Computed properties of Zr2PtAg (P4/mmm)

Zr2PtAg was modelled from Zr2PtCu (P4/mmm; itself made from CuZr by substitution) by replacing Cu by Ag.

VASP relaxed the cell in PBEsol, with PBE PAW potentials (Zr_sv, Ag, Pt), a 500 eV cutoff, Gaussian smearing of 0.1 eV. A copy was also relaxed with the machine-learned potential PET-OMat-S.

Computing times, on virtual CPUs of a shared server
Method | k-points | One run
PBEsol (VASP) | 12×12×6 | 95 s on 1 CPU
r2SCAN (VASP) | 12×12×6 | 4.4 min on 2 CPUs
PET-OMat-S | n/a | under 1 s on 1 CPU
One run is the wall time to compute the 4-atom cell from scratch, at fixed geometry with those k-points, plus any analysis of its bands, orbitals and charges, which differs between methods.

A machine-learned potential finds that this structure, once disturbed, distorts and gains at least 49 meV per atom. The density of states is a broadened average over interpolated bands, and can be 20% or more from the value at the Fermi level itself. The Fermi velocity is from interpolated bands, which at times puts it 10 to 20% too low.

The crystal is tetragonal (P4/mmm). Its primitive cell in extended XYZ format, in Å:
4
Lattice="3.3413 0 0 0 3.3413 0 0 0 6.7465" pbc="T T T"
Ag 0 0 3.373
Zr 1.671 1.671 1.608
Zr 1.671 1.671 5.139
Pt 0 0 0

Property | Method and value
Formation energy (eV/atom) | PBEsol gives −0.491, PET-OMat-S gives −0.485
Volume per atom (Å³) | PBEsol gives 18.83, PET-OMat-S gives 19.58
Bulk modulus (GPa) | PET-OMat-S gives 127
Density of states at E_F (states/eV per atom) | PBEsol gives 1.00
Highest phonon at Γ (cm⁻¹) | PBEsol gives 200, PET-OMat-S gives 184
Mean Fermi velocity (10⁵ m/s) | PBEsol gives 3.8

It has no band gap in PBEsol, and the states at the Fermi level are mainly Zr d.

At 0 K, PBEsol finds no imaginary vibration at the zone centre, though PET-OMat-S finds it unstable, with imaginary vibration in a supercell of 64 atoms (down to 44i cm⁻¹).